Relaxed structures: Si3C2Ge

In Si3C2Ge, every Si atom was replaced by Sn or Pb. Each began in the structure of Si3C2Ge, and the atoms and the lattice relaxed within its symmetry.

Si3C2Ge (P3m1), unstable to distortion according to a learned potential, relaxed in r2SCAN:
{"group": "P3m1", "cell": {"a": 3.058, "c": 19.353}, "sites": [["C", "1a", 0, 0, 0.5548], ["C", "1a", 0, 0, 0.945], ["C", "1b", "1/3", "2/3", 0.6852], ["C", "1c", "2/3", "1/3", 0.8154], ["Ge", "1b", "1/3", "2/3", 0.1488], ["Ge", "1c", "2/3", "1/3", 0.3953], ["Si", "1a", 0, 0, 0.0432], ["Si", "1a", 0, 0, 0.6528], ["Si", "1b", "1/3", "2/3", 0.2904], ["Si", "1b", "1/3", "2/3", 0.7829], ["Si", "1c", "2/3", "1/3", 0.523], ["Si", "1c", "2/3", "1/3", 0.9131]]}

Sn3C2Ge (P3m1), unstable to distortion according to a learned potential, relaxed in r2SCAN:
{"group": "P3m1", "cell": {"a": 3.603, "c": 21.896}, "sites": [["C", "1a", 0, 0, 0.5505], ["C", "1a", 0, 0, 0.9487], ["C", "1b", "1/3", "2/3", 0.6833], ["C", "1c", "2/3", "1/3", 0.8161], ["Ge", "1b", "1/3", "2/3", 0.1268], ["Ge", "1c", "2/3", "1/3", 0.3952], ["Sn", "1a", 0, 0, 0.0488], ["Sn", "1a", 0, 0, 0.6504], ["Sn", "1b", "1/3", "2/3", 0.3144], ["Sn", "1b", "1/3", "2/3", 0.7832], ["Sn", "1c", "2/3", "1/3", 0.5166], ["Sn", "1c", "2/3", "1/3", 0.9161]]}

Sn3C2Ge (P3m1), unstable to distortion according to a learned potential, relaxed in PBEsol:
{"group": "P3m1", "cell": {"a": 3.564, "c": 21.454}, "sites": [["C", "1a", 0, 0, 0.5475], ["C", "1a", 0, 0, 0.954], ["C", "1b", "1/3", "2/3", 0.683], ["C", "1c", "2/3", "1/3", 0.8186], ["Ge", "1b", "1/3", "2/3", 0.1387], ["Ge", "1c", "2/3", "1/3", 0.3873], ["Sn", "1a", 0, 0, 0.0558], ["Sn", "1a", 0, 0, 0.649], ["Sn", "1b", "1/3", "2/3", 0.299], ["Sn", "1b", "1/3", "2/3", 0.7845], ["Sn", "1c", "2/3", "1/3", 0.5124], ["Sn", "1c", "2/3", "1/3", 0.9202]]}

Pb3C2Ge (P3m1), unstable to distortion according to a learned potential, relaxed in r2SCAN:
{"group": "P3m1", "cell": {"a": 3.769, "c": 22.443}, "sites": [["C", "1a", 0, 0, 0.5457], ["C", "1a", 0, 0, 0.9551], ["C", "1b", "1/3", "2/3", 0.682], ["C", "1c", "2/3", "1/3", 0.8182], ["Ge", "1b", "1/3", "2/3", 0.1351], ["Ge", "1c", "2/3", "1/3", 0.3876], ["Pb", "1a", 0, 0, 0.0567], ["Pb", "1a", 0, 0, 0.6479], ["Pb", "1b", "1/3", "2/3", 0.3065], ["Pb", "1b", "1/3", "2/3", 0.7842], ["Pb", "1c", "2/3", "1/3", 0.5104], ["Pb", "1c", "2/3", "1/3", 0.9206]]}

Pb3C2Ge (P3m1), unstable to distortion according to a learned potential, relaxed in PBEsol:
{"group": "P3m1", "cell": {"a": 3.7, "c": 22.235}, "sites": [["C", "1a", 0, 0, 0.5451], ["C", "1a", 0, 0, 0.9586], ["C", "1b", "1/3", "2/3", 0.6826], ["C", "1c", "2/3", "1/3", 0.8202], ["Ge", "1b", "1/3", "2/3", 0.1473], ["Ge", "1c", "2/3", "1/3", 0.3823], ["Pb", "1a", 0, 0, 0.0612], ["Pb", "1a", 0, 0, 0.6474], ["Pb", "1b", "1/3", "2/3", 0.2887], ["Pb", "1b", "1/3", "2/3", 0.7851], ["Pb", "1c", "2/3", "1/3", 0.5084], ["Pb", "1c", "2/3", "1/3", 0.9229]]}
